Relaxed structures: HgSe

The amount of Li in HgSe was varied, by putting it in place of one Hg atom in cells of 32, 16 and 8 atoms. In each cell the atoms and the lattice relaxed.

HgSe (F-43m), relaxed in revTPSS (VASP):
{"group": "F-43m", "cell": {"a": 6.214}, "sites": [["Hg", "4a", 0, 0, 0], ["Se", "4c", 0.25, 0.25, 0.25]]}

Li substituting for Hg in HgSe (F-43m), 6.25% Li, relaxed in r2SCAN (VASP):
{"group": "I-43m", "cell": {"a": 12.306}, "sites": [["Hg", "6b", 0, 0, 0.5], ["Hg", "24g", 0.0047, 0.247, 0.753], ["Li", "2a", 0, 0, 0], ["Se", "8c", 0.1189, 0.1189, 0.8811], ["Se", "24g", 0.1255, 0.1255, 0.3745]]}

Li substituting for Hg in HgSe (F-43m), 6.25% Li, relaxed in PBEsol (VASP):
{"group": "I-43m", "cell": {"a": 12.216}, "sites": [["Hg", "6b", 0, 0, 0.5], ["Hg", "24g", 0.0041, 0.2471, 0.7529], ["Li", "2a", 0, 0, 0], ["Se", "8c", 0.1191, 0.1191, 0.8809], ["Se", "24g", 0.1254, 0.3745, 0.6255]]}

Li substituting for Hg in HgSe (F-43m), 12.5% Li, relaxed in r2SCAN (VASP):
{"group": "F-43m", "cell": {"a": 12.229}, "sites": [["Hg", "4b", 0, 0, 0.5], ["Hg", "24g", 0.0085, 0.25, 0.25], ["Li", "4a", 0, 0, 0], ["Se", "16e", 0.1194, 0.1194, 0.1194], ["Se", "16e", 0.126, 0.126, 0.626]]}

Li substituting for Hg in HgSe (F-43m), 12.5% Li, relaxed in PBEsol (VASP):
{"group": "F-43m", "cell": {"a": 12.14}, "sites": [["Hg", "4b", 0, 0, 0.5], ["Hg", "24g", 0.0078, 0.25, 0.25], ["Li", "4a", 0, 0, 0], ["Se", "16e", 0.1195, 0.1195, 0.1195], ["Se", "16e", 0.126, 0.126, 0.626]]}

Li substituting for Hg in HgSe (F-43m), 25% Li, relaxed in r2SCAN (VASP):
{"group": "P-43m", "cell": {"a": 6.052}, "sites": [["Hg", "3c", 0, 0.5, 0.5], ["Li", "1a", 0, 0, 0], ["Se", "4e", 0.2412, 0.2412, 0.7588]]}

Li substituting for Hg in HgSe (F-43m), 25% Li, relaxed in PBEsol (VASP):
{"group": "P-43m", "cell": {"a": 6.007}, "sites": [["Hg", "3c", 0, 0.5, 0.5], ["Li", "1a", 0, 0, 0], ["Se", "4e", 0.2412, 0.2412, 0.7588]]}

Li substituting for Hg in HgSe (F-43m), 25% Li, relaxed in WC (GPAW):
{"group": "P-43m", "cell": {"a": 6.019}, "sites": [["Hg", "3c", 0, 0.5, 0.5], ["Li", "1a", 0, 0, 0], ["Se", "4e", 0.2415, 0.2415, 0.7585]]}

Li substituting for Hg in HgSe (F-43m), 25% Li, relaxed in revTPSS (VASP):
{"group": "P-43m", "cell": {"a": 6.07}, "sites": [["Hg", "3c", 0, 0.5, 0.5], ["Li", "1a", 0, 0, 0], ["Se", "4e", 0.2415, 0.2415, 0.7585]]}
